Computed properties of Al5InWO12 (P1)

This crystal was modelled from In6WO12 (R-3) by replacing 83.3% of the In by Al in an ordered pattern.

Method
VASP relaxed the cell in PBE, with PBE PAW potentials (O, Al, In_d, W_sv), a 520 eV cutoff, Gaussian smearing of 0.02 eV. That geometry also served for the hybrid HSE06@PBE (GPAW).

Computing times, on virtual CPUs of a shared server
Method | k-points | One run
PBE (VASP) | 4×4×4 | not given
HSE06@PBE (GPAW) | 2×2×2 | 2.7 min on 4 CPUs
One run is the wall time to compute the 19-atom cell from scratch, at fixed geometry with those k-points, plus any analysis of its bands, orbitals and charges, which differs between methods.

Spin-orbit coupling is left out of the properties listed below, though the crystal holds W.

Structure
The crystal is triclinic (P1). Its primitive cell in extended XYZ format, in Å:
19
Lattice="4.414 2.5348 2.7655 -4.5823 2.6939 2.8887 0.0529 -5.0108 2.6263" pbc="T T T"
O -0.829 -1.6 5.064
O -1.08 1.781 4.941
O 1.728 0.201 5.111
O 0.844 1.67 3.287
O 0.893 -1.311 3.244
O -1.805 -0.028 3.091
O 3.599 1.087 3.809
O 2.768 -2.373 4.548
O 0.685 3.807 4.603
O -3.843 -1.025 4.3
O -3.125 2.876 4.061
O -0.743 -3.55 3.687
Al -0.939 -1.756 2.994
Al -0.997 1.618 2.947
Al 2.04 0.232 2.996
Al 0.814 1.92 5.229
Al 1.124 -1.521 5.244
In -2.198 -0.034 5.355
W -4.557 2.66 2.901

Properties
Property | PBE | HSE06@PBE
Band gap (eV) | 2.91 | 4.73
Formation energy (eV/atom) | −2.517 | n/a
Volume per atom (Å³) | 9.95 | n/a

In PBE the gap is indirect; the valence edge is mainly O p; the conduction edge is mainly W d and O p.

Stability
At 0 K, the machine-learned potential MACE-MPA-0 finds no imaginary vibration at the zone centre. Its PBE energy of mixing from In6WO12 and Al6WO12 in the R-3 structure is +22 meV/atom.